Crystal record: Sc8Te3Se (Amm2)

This crystal was built from Sc2Te (I4/mmm) by replacing 25% of the Te by Se in an ordered pattern.

r2SCAN: meta-GGA DFT (our DFT code), gave the structure
HSE06: hybrid DFT (our DFT code), relaxed for itself
PBEsol: plane-wave DFT (our DFT code), relaxed for itself
PET-OMat-S: machine-learned potential, relaxed for itself

Computing times, on virtual CPUs of a shared AMD EPYC server
Method | k-points | One run
r2SCAN (our DFT code) | 6×6×6 | 2.5 min on 1 CPU
r2SCAN (VASP) | 6×6×6 | not given
PBEsol (our DFT code) | 6×6×6 | 89 s on 1 CPU
rMS-RPBEl (VASP) | 6×6×6 | not given
r2SCAN+SOC (our DFT code) | 6×6×6 | 2.2 min on 4 CPUs
HSE06 (our DFT code) | 6×6×6 | 99 s on 12 CPUs
PET-OMat-S | n/a | under 1 s on 1 CPU
One run is the wall time to compute the 12-atom cell from scratch, at fixed geometry with those k-points, plus any analysis of its bands, orbitals and charges, which differs between methods.

HSE06 tends to make a metal's bands too wide and its moments too large, so a GGA is often nearer to measurement. The density of states is a broadened average over interpolated bands, and can be 20% or more from the value at the Fermi level itself.

The crystal is orthorhombic, Amm2 (No. 38), with a = 5.738 Å, b = 5.738 Å, c = 15.953 Å. Its sites are Sc 8f (0.248, 0.252, 0.0026), 2a (0, 0, 0.8135), 2b (1/2, 0, 0.3193), 2b (1/2, 0, 0.6787), 2a (0, 0, 0.1783); Se 2a (0, 0, 0.6357); Te 2b (1/2, 0, 0.1388), 2b (1/2, 0, 0.8630), 2a (0, 0, 0.3622).

At 0 K, PET-OMat-S finds no imaginary vibration in a supercell of 48 atoms. Its r2SCAN energy of mixing from Sc2Te and Sc2Se in the I4/mmm structure is +15 meV/atom.

Formation energy (eV/atom): r2SCAN gives −0.922, HSE06 gives −0.881, PBEsol gives −0.890, PET-OMat-S gives −0.804
Volume per atom (Å³): r2SCAN gives 21.89, HSE06 gives 21.75, PBEsol gives 21.14, PET-OMat-S gives 22.10
Bulk modulus (GPa): PET-OMat-S gives 70
Density of states within 0.4 eV of E_F (states/eV per atom): r2SCAN gives 0.82, HSE06 gives 0.66, PBEsol gives 0.89

It has no band gap in r2SCAN, and the states at the Fermi level are mainly Sc d. It has none in HSE06 either.